Monoclinic ScGe2SbSe5 from first principles

ScGe2SbSe5 was derived from ScGe2SbTe5 (Cm; itself made from Ge2Sb2Te5 by substitution) by replacing Te by Se.

Our DFT code relaxed the cell in HSE06, with our DFT code's soft PAW datasets, plane waves to 420 eV, Gaussian smearing of 0.02 eV, and energies, forces and stresses corrected to twice the k-points along each axis by r2SCAN's change. A copy was also relaxed with r2SCAN (our DFT code) and the machine-learned potential PET-OMat-S.

Computing times, on virtual CPUs of a shared AMD EPYC server
Method | k-points | One run
HSE06 (our DFT code) | 3×3×2 | 1.8 min on 1 CPU
r2SCAN (our DFT code) | 5×5×4 | 1.8 min on 1 CPU
MS2 (GPAW) | 5×5×4 | not given
HLE17 (VASP) | 5×5×4 | not given
ωB97X (VASP) | 3×3×2 | not given
PET-OMat-S | n/a | under 1 s on 1 CPU
One run is the wall time to compute the 9-atom cell from scratch, at fixed geometry with those k-points, plus any analysis of its bands, orbitals and charges, which differs between methods. Semilocal runs correct the energies, forces and stresses of HSE06 (our DFT code) and ωB97X (VASP) for a coarse k-mesh, and a single run's time leaves them out.

Spin-orbit coupling is left out of the properties listed below, though the crystal holds Sb. The HSE06 k-mesh is coarse, which can put its gap about 0.05 eV off.

Property | HSE06 | r2SCAN | PET-OMat-S
Band gap (eV) | 1.05 | 0.76 | n/a
Formation energy (eV/atom) | −0.655 | −0.656 | −0.607
Volume per atom (Å³) | 25.88 | 25.39 | 25.83
Harmonic-mean electron mass (m_e) | n/a | 0.180 | n/a
Harmonic-mean hole mass (m_e) | n/a | 0.26 | n/a
Highest TO phonon at Γ (cm⁻¹) | 239 | 239 | 230

In HSE06 the gap is indirect. ωB97X typically makes a semiconductor's gap 4.2 eV too wide. The hybrid ωB97X in the program VASP disagrees on the band gap, giving 5.20 eV.

At 0 K, HSE06 finds it unstable, with imaginary vibration at the zone centre (down to 83i cm⁻¹), though PBEsol in our DFT code finds no imaginary vibration at the zone centre.

The crystal is monoclinic (Cm). Its primitive cell in extended XYZ format, in Å:
9
Lattice="6.382 -2.8094 -0.0213 6.382 2.8094 -0.0213 -6.3983 0 6.5163" pbc="T T T"
Sc -1.237 0 2.611
Ge 6.093 0 0.123
Ge 2.264 0 1.367
Sb 7.95 0 3.805
Se 1.217 0 3.741
Se -2.403 0 5.001
Se -0.024 0 0.197
Se 9.007 0 1.407
Se 5.161 0 2.44